Relaxed structures: CaYRh2

Films of CaYRh2 with (110) faces were cut to different thicknesses. Each has the bulk's composition, and bare surfaces. The in-plane lattice was held at the bulk's, and all atoms relaxed.

CaYRh2 (P4/mmm), relaxed in PBEsol:
{"group": "P4/mmm", "cell": {"a": 3.368, "c": 6.798}, "sites": [["Ca", "1a", 0, 0, 0], ["Rh", "2h", 0.5, 0.5, 0.2652], ["Y", "1b", 0, 0, 0.5]]}

CaYRh2 (P4/mmm), relaxed in r2SCAN+D3(BJ)-ATM:
{"group": "P4/mmm", "cell": {"a": 3.389, "c": 6.826}, "sites": [["Ca", "1a", 0, 0, 0], ["Rh", "2h", 0.5, 0.5, 0.2639], ["Y", "1b", 0, 0, 0.5]]}

The (110) surface of CaYRh2 (P4/mmm), 4.8 Å film, relaxed in r2SCAN:
8
Lattice="6.8593 0 0 0 4.8113 0 0 0 15.3798" pbc="T T F"
Ca 0 2.406 6.331
Y 3.43 2.406 6.306
Rh 1.918 0 6.87
Rh 4.941 0 6.87
Rh 1.918 2.406 8.51
Rh 4.941 2.406 8.51
Ca 0 0 9.049
Y 3.43 0 9.074

The (110) surface of CaYRh2 (P4/mmm), 4.8 Å film, relaxed in PBEsol:
8
Lattice="6.7979 0 0 0 4.7633 0 0 0 15.3798" pbc="T T F"
Ca 0 2.382 6.343
Y 3.399 2.382 6.276
Rh 1.918 0 6.897
Rh 4.88 0 6.897
Rh 1.918 2.382 8.482
Rh 4.88 2.382 8.482
Ca 0 0 9.037
Y 3.399 0 9.104

The (110) surface of CaYRh2 (P4/mmm), 4.8 Å film, relaxed in r2SCAN+D3(BJ)-ATM:
8
Lattice="6.8253 0 0 0 4.7928 0 0 0 15.3798" pbc="T T F"
Ca 0 2.396 6.324
Y 3.413 2.396 6.309
Rh 1.898 0 6.863
Rh 4.927 0 6.863
Rh 1.898 2.396 8.517
Rh 4.927 2.396 8.517
Ca 0 0 9.056
Y 3.413 0 9.071

The (110) surface of CaYRh2 (P4/mmm), 7.1 Å film, relaxed in r2SCAN:
12
Lattice="6.8593 0 0 0 4.8113 0 0 0 17.7597" pbc="T T F"
Ca 0 2.406 6.328
Y 3.43 2.406 6.462
Rh 1.884 0 6.629
Rh 4.975 0 6.629
Ca 0 0 8.88
Y 3.43 0 8.88
Rh 1.804 2.406 8.88
Rh 5.056 2.406 8.88
Rh 1.884 0 11.131
Rh 4.975 0 11.131
Y 3.43 2.406 11.298
Ca 0 2.406 11.431

The (110) surface of CaYRh2 (P4/mmm), 7.1 Å film, relaxed in PBEsol:
12
Lattice="6.7979 0 0 0 4.7633 0 0 0 17.7597" pbc="T T F"
Ca 0 2.382 6.344
Y 3.399 2.382 6.479
Rh 1.864 0 6.66
Rh 4.934 0 6.66
Ca 0 0 8.88
Y 3.399 0 8.88
Rh 1.789 2.382 8.88
Rh 5.009 2.382 8.88
Rh 1.864 0 11.1
Rh 4.934 0 11.1
Y 3.399 2.382 11.281
Ca 0 2.382 11.416

The (110) surface of CaYRh2 (P4/mmm), 7.1 Å film, relaxed in r2SCAN+D3(BJ)-ATM:
12
Lattice="6.8253 0 0 0 4.7928 0 0 0 17.7597" pbc="T T F"
Ca 0 2.396 6.328
Y 3.413 2.396 6.461
Rh 1.865 0 6.633
Rh 4.96 0 6.633
Ca 0 0 8.88
Y 3.413 0 8.88
Rh 1.789 2.396 8.88
Rh 5.036 2.396 8.88
Rh 1.865 0 11.127
Rh 4.96 0 11.127
Y 3.413 2.396 11.299
Ca 0 2.396 11.431

The (110) surface of CaYRh2 (P4/mmm), 9.5 Å film, relaxed in r2SCAN:
16
Lattice="6.8593 0 0 0 4.8113 0 0 0 20.1395" pbc="T T F"
Ca 0 2.406 6.309
Y 3.43 2.406 6.444
Rh 1.88 0 6.68
Rh 4.979 0 6.68
Rh 1.799 2.406 8.752
Rh 5.06 2.406 8.752
Ca 0 0 8.885
Y 3.43 0 8.917
Y 3.43 2.406 11.223
Ca 0 2.406 11.254
Rh 1.799 0 11.387
Rh 5.06 0 11.387
Rh 1.88 2.406 13.459
Rh 4.979 2.406 13.459
Y 3.43 0 13.695
Ca 0 0 13.83

The (110) surface of CaYRh2 (P4/mmm), 9.5 Å film, relaxed in PBEsol:
16
Lattice="6.7979 0 0 0 4.7633 0 0 0 20.1395" pbc="T T F"
Ca 0 2.382 6.334
Y 3.399 2.382 6.462
Rh 1.863 0 6.731
Rh 4.935 0 6.731
Rh 1.785 2.382 8.747
Rh 5.013 2.382 8.747
Ca 0 0 8.906
Y 3.399 0 8.939
Ca 0 2.382 11.234
Y 3.399 2.382 11.201
Rh 1.785 0 11.392
Rh 5.013 0 11.392
Rh 1.863 2.382 13.409
Rh 4.935 2.382 13.409
Y 3.399 0 13.678
Ca 0 0 13.805

The (110) surface of CaYRh2 (P4/mmm), 9.5 Å film, relaxed in r2SCAN+D3(BJ)-ATM:
16
Lattice="6.8253 0 0 0 4.7928 0 0 0 20.1395" pbc="T T F"
Ca 0 2.396 6.312
Y 3.413 2.396 6.445
Rh 1.862 0 6.685
Rh 4.963 0 6.685
Rh 1.785 2.396 8.76
Rh 5.04 2.396 8.76
Ca 0 0 8.892
Y 3.413 0 8.92
Ca 0 2.396 11.247
Y 3.413 2.396 11.22
Rh 1.785 0 11.379
Rh 5.04 0 11.379
Rh 1.862 2.396 13.454
Rh 4.963 2.396 13.454
Y 3.413 0 13.694
Ca 0 0 13.827
